Crystal record: NaRhF6 (R-3)

This crystal was derived from KRhF6 (R-3) by replacing K by Na.

The geometry is from r2SCAN (our DFT code, 500 eV cutoff) under symmetry constraints. Values from the hybrid HSE06 (our DFT code) and PBEsol (our DFT code) follow a separate relaxation.

Computing times, on virtual CPUs of a shared AMD EPYC server
Method | k-points | One run
r2SCAN (our DFT code) | 8×8×8 | 1.7 min on 1 CPU
PBEsol (our DFT code) | 8×8×8 | 66 s on 1 CPU
r2SCAN+SOC (VASP) | 8×8×8 | not given
HSE06 (our DFT code) | 3×3×3 | 50 s on 1 CPU
HISS (our DFT code) | 3×3×3 | 57 s on 1 CPU
PBEsol+DMFT (w2dynamics) | 8×8×8 | not given
One run is the wall time to compute the 8-atom cell from scratch, at fixed geometry with those k-points, plus any analysis of its bands, orbitals and charges, which differs between methods. Semilocal runs correct the energies, forces and stresses of HSE06 (our DFT code) and HISS (our DFT code) for a coarse k-mesh, and a single run's time leaves them out. DMFT's k-points and times are for primitive cells, which can have fewer atoms, and one run covers its bands and all the iterations of its loop.

A machine-learned potential finds that this structure, once disturbed, distorts and gains at least 45 meV per atom. The relaxed crystal lies within 0.1 Å of the higher symmetry R-3m. In a test of crystals so near a higher symmetry, about one in twenty had stopped over 1 meV per atom short of its minimum. The HSE06 k-mesh is coarse, which can put its gap about 0.05 eV off. The density of states is a broadened average over interpolated bands, and can be 20% or more from the value at the Fermi level itself. Bulk NaRhF6 was computed with parallel spins. At its relaxed geometry under PBEsol, the lower of two antiparallel starts ends within 15 meV per magnetic atom, so the true order is left open.

{"space_group": "R-3 (No. 148, hexagonal axes)", "abc_angstrom": [7.229, 7.229, 6.924], "angles": [90, 90, 120], "sites": [["F", "18f", 0.2064, 0.426, 0.0077], ["Na", "3a", 0, 0, 0], ["Rh", "3b", 0, 0, 0.5]]}

At 0 K, r2SCAN finds it unstable, with imaginary vibration at the zone centre (down to 43i cm⁻¹).

Band gap (eV): r2SCAN gives 0.19, HSE06 gives 1.88, PBEsol gives 0.00
Formation energy (eV/atom): r2SCAN gives −1.963, HSE06 gives −1.827, PBEsol gives −1.780
Spin moment per atom (μB): r2SCAN gives 0.25, HSE06 gives 0.25, PBEsol gives 0.25
Volume per atom (Å³): r2SCAN gives 13.06, HSE06 gives 13.87, PBEsol gives 13.39
Density of states at E_F (states/eV per atom): PBEsol gives 0.77
Highest phonon at Γ (cm⁻¹): r2SCAN gives 642, PBEsol gives 631

The r2SCAN gap is so narrow that the bands may be crossed or inverted. The hybrid HISS in our DFT code disagrees on the band gap, giving 2.98 eV. Local-orbital LDA in the program SIESTA disagrees on the volume per atom, giving 11.45 Å³. Dynamical mean-field theory (PBEsol+DMFT in w2dynamics; U = 4.5 eV and J = 0.67 eV on Rh d; a static U of 12 eV on F p) describes the paramagnet at 600 K. Such results depend on U and J, and a gap is typically 0.6 eV off. The paramagnet is an insulator, whose states are 71% Rh d just below the gap and 78% just above. It has a gap of about 0.6 eV and unscreened d moments of up to 1.7 μB.